Relaxed structures: SiO2

In SiO2, a fraction x of the Si atoms was replaced by C. Every composition used one cell of 12 atoms with 4 of these sites, and the atoms and the lattice relaxed.

SiO2 (P41212), relaxed in PBEsol (VASP):
{"group": "P4_12_12", "cell": {"a": 5.047, "c": 7.038}, "sites": [["O", "8b", 0.0988, 0.7598, 0.4266], ["Si", "4a", 0.2032, 0.2032, 0]]}

SiO2 (P41212), relaxed in TM (VASP):
{"group": "P4_12_12", "cell": {"a": 4.869, "c": 6.697}, "sites": [["O", "8b", 0.1382, 0.7683, 0.4456], ["Si", "4a", 0.1832, 0.1832, 0]]}

Si3CO8 (C2), relaxed in LDA (Quantum ESPRESSO):
{"group": "C2", "cell": {"a": 6.467, "b": 6.452, "c": 6.394, "beta": 90.47}, "sites": [["C", "2a", 0, 0.1799, 0], ["O", "4c", 0.0312, 0.6889, 0.7131], ["O", "4c", 0.0355, 0.3004, 0.8259], ["O", "4c", 0.1693, 0.0531, 0.0338], ["O", "4c", 0.1995, 0.9593, 0.4488], ["Si", "2b", 0, 0.8195, 0.5], ["Si", "4c", 0.1821, 0.4985, 0.7687]]}

Si3CO8 (C2), relaxed in r2SCAN (VASP):
{"group": "C2", "cell": {"a": 6.554, "b": 6.542, "c": 6.47, "beta": 90.45}, "sites": [["C", "2a", 0, 0.1841, 0], ["O", "4c", 0.0371, 0.6856, 0.7091], ["O", "4c", 0.0399, 0.3039, 0.8281], ["O", "4c", 0.1673, 0.0579, 0.0371], ["O", "4c", 0.1954, 0.9539, 0.444], ["Si", "2b", 0, 0.8159, 0.5], ["Si", "4c", 0.1856, 0.4987, 0.7688]]}

Si3CO8 (C2), relaxed in TM (VASP):
{"group": "C2", "cell": {"a": 6.466, "b": 6.45, "c": 6.364, "beta": 90.55}, "sites": [["C", "2a", 0, 0.1763, 0], ["O", "4c", 0.0273, 0.6921, 0.7169], ["O", "4c", 0.0296, 0.2978, 0.8215], ["O", "4c", 0.1722, 0.0479, 0.0281], ["O", "4c", 0.2024, 0.9638, 0.4526], ["Si", "2b", 0, 0.8232, 0.5], ["Si", "4c", 0.179, 0.4986, 0.7688]]}

SiCO4 (C2221), relaxed in PBEsol (VASP):
{"group": "C222_1", "cell": {"a": 6.262, "b": 6.267, "c": 6.237}, "sites": [["C", "4b", 0, 0.1837, 0.75], ["O", "8c", 0.0288, 0.3051, 0.567], ["O", "8c", 0.177, 0.0544, 0.7821], ["Si", "4a", 0.1898, 0.5, 0.5]]}

SiCO4 (C2221), relaxed in LDA (Quantum ESPRESSO):
{"group": "C222_1", "cell": {"a": 6.172, "b": 6.173, "c": 6.131}, "sites": [["C", "4b", 0, 0.1792, 0.75], ["O", "8c", 0.025, 0.302, 0.5646], ["O", "8c", 0.1792, 0.0493, 0.779], ["Si", "4a", 0.1862, 0.5, 0.5]]}

SiCO4 (C2221), relaxed in r2SCAN (VASP):
{"group": "C222_1", "cell": {"a": 6.25, "b": 6.252, "c": 6.193}, "sites": [["C", "4b", 0, 0.1826, 0.75], ["O", "8c", 0.0293, 0.3046, 0.5662], ["O", "8c", 0.1771, 0.0534, 0.7825], ["Si", "4a", 0.1886, 0.5, 0.5]]}

SiCO4 (C2221), relaxed in TM (VASP):
{"group": "C222_1", "cell": {"a": 6.186, "b": 6.188, "c": 6.135}, "sites": [["C", "4a", 0.177, 0, 0], ["O", "8c", 0.0459, 0.1811, 0.9747], ["O", "8c", 0.1999, 0.4787, 0.6883], ["Si", "4b", 0, 0.3152, 0.75]]}

SiC3O8 (C2), relaxed in LDA (Quantum ESPRESSO):
{"group": "C2", "cell": {"a": 5.859, "b": 5.832, "c": 5.847, "beta": 90.4}, "sites": [["C", "2a", 0, 0.6838, 0], ["C", "4c", 0.1791, 0.0046, 0.7735], ["O", "4c", 0.0371, 0.1855, 0.7435], ["O", "4c", 0.0374, 0.8045, 0.8036], ["O", "4c", 0.1856, 0.5294, 0.0366], ["O", "4c", 0.2121, 0.4776, 0.4318], ["Si", "2b", 0, 0.3129, 0.5]]}

SiC3O8 (C2), relaxed in r2SCAN (VASP):
{"group": "C2", "cell": {"a": 5.939, "b": 5.917, "c": 5.895, "beta": 90.45}, "sites": [["C", "2a", 0, 0.6873, 0], ["C", "4c", 0.1823, 0.0052, 0.7726], ["O", "4c", 0.0393, 0.8061, 0.8043], ["O", "4c", 0.0413, 0.1831, 0.7393], ["O", "4c", 0.1846, 0.5323, 0.037], ["O", "4c", 0.209, 0.4736, 0.4302], ["Si", "2b", 0, 0.3122, 0.5]]}

SiC3O8 (C2), relaxed in TM (VASP):
{"group": "C2", "cell": {"a": 5.901, "b": 5.879, "c": 5.87, "beta": 90.39}, "sites": [["C", "2a", 0, 0.6845, 0], ["C", "4c", 0.1792, 0.0055, 0.7729], ["O", "4c", 0.0356, 0.8032, 0.8008], ["O", "4c", 0.0362, 0.1862, 0.7448], ["O", "4c", 0.1866, 0.5274, 0.0344], ["O", "4c", 0.2131, 0.4788, 0.4343], ["Si", "2b", 0, 0.3134, 0.5]]}

CO2 (P41212), relaxed in PBEsol (VASP):
{"group": "P4_12_12", "cell": {"a": 4.029, "c": 5.596}, "sites": [["C", "4a", 0.1868, 0.1868, 0], ["O", "8b", 0.1582, 0.7723, 0.4599]]}

CO2 (P41212), relaxed in TM (VASP):
{"group": "P4_12_12", "cell": {"a": 4.015, "c": 5.559}, "sites": [["C", "4a", 0.185, 0.185, 0], ["O", "8b", 0.1638, 0.7733, 0.4634]]}
